Relaxed structures: SnSi3O8

One point defect at a time was put into SnSi3O8: Si vacancy (6-fold site); Si vacancy (4-fold site); Sn-on-Si antisite (4-fold site). The perfect cell has 36 atoms. Its lattice was held, and the atoms relaxed.

A neutral Si vacancy (6-fold site) in SnSi3O8 (Immm), 36-atom cell, spin-polarized, relaxed in PBE:
35
Lattice="0 0 6.1176 0 -6.3302 0 8.5216 3.1651 -3.0588" pbc="T T T"
O 6.923 -3.165 -1.829
O 4.107 0 -1.227
O 7.351 0 -1.197
O 0.17 -4.322 0
O 2.884 -4.33 0
Si 1.429 -3.165 0
Si 4.298 -3.165 0
Si 7.078 -3.165 0
O 0.17 -2.009 0
O 2.884 -2 0
O 5.69 -2.032 0
Si 2.852 0 0
Sn 5.729 0 0
O 5.69 2.032 0
O 1.58 0 1.23
O 4.107 0 1.227
O 7.351 0 1.197
O 1.299 -3.165 1.821
O 4.4 -3.165 1.789
O 6.923 -3.165 1.829
O 0.008 -5.18 3.059
O 2.782 -5.199 3.059
Si 0.041 -3.165 3.059
Sn 2.852 -3.165 3.059
Si 5.65 -3.165 3.059
Sn 8.498 -3.165 3.059
O 5.383 -1.303 3.059
O 0.008 -1.15 3.059
O 2.782 -1.131 3.059
Si 1.424 0 3.059
Si 4.208 0 3.059
O 5.383 1.303 3.059
O 1.299 -3.165 4.296
O 4.4 -3.165 4.328
O 1.58 0 4.888

A neutral Si vacancy (4-fold site) in SnSi3O8 (Immm), 36-atom cell, spin-polarized, relaxed in PBE:
{"group": "Immm", "cell": {"a": 6.118, "b": 6.33, "c": 17.043}, "sites": [["O", "4g", 0, 0.3199, 0], ["O", "4h", 0, 0.3392, 0.5], ["O", "8l", 0, 0.3108, 0.1711], ["O", "8l", 0, 0.321, 0.3337], ["O", "8m", 0.2, 0, 0.0945], ["O", "8m", 0.2015, 0, 0.2438], ["O", "8m", 0.2289, 0, 0.422], ["Si", "4i", 0, 0, 0.17], ["Si", "4j", 0, 0.5, 0.0845], ["Si", "4j", 0, 0.5, 0.2522], ["Si", "4j", 0, 0.5, 0.4129], ["Sn", "2a", 0, 0, 0], ["Sn", "4i", 0, 0, 0.3419]]}

A neutral Sn-on-Si antisite (4-fold site) in SnSi3O8 (Immm), 36-atom cell, relaxed in PBE:
{"group": "Immm", "cell": {"a": 6.118, "b": 6.33, "c": 17.043}, "sites": [["O", "4g", 0, 0.322, 0], ["O", "4h", 0, 0.3261, 0.5], ["O", "8l", 0, 0.313, 0.1703], ["O", "8l", 0, 0.3202, 0.3341], ["O", "8m", 0.2023, 0, 0.0923], ["O", "8m", 0.2042, 0, 0.2385], ["O", "8m", 0.2199, 0, 0.4144], ["Si", "4i", 0, 0, 0.1659], ["Si", "4j", 0, 0.5, 0.0854], ["Si", "4j", 0, 0.5, 0.2524], ["Si", "4j", 0, 0.5, 0.4138], ["Sn", "2a", 0, 0, 0], ["Sn", "2c", 0, 0, 0.5], ["Sn", "4i", 0, 0, 0.3282]]}
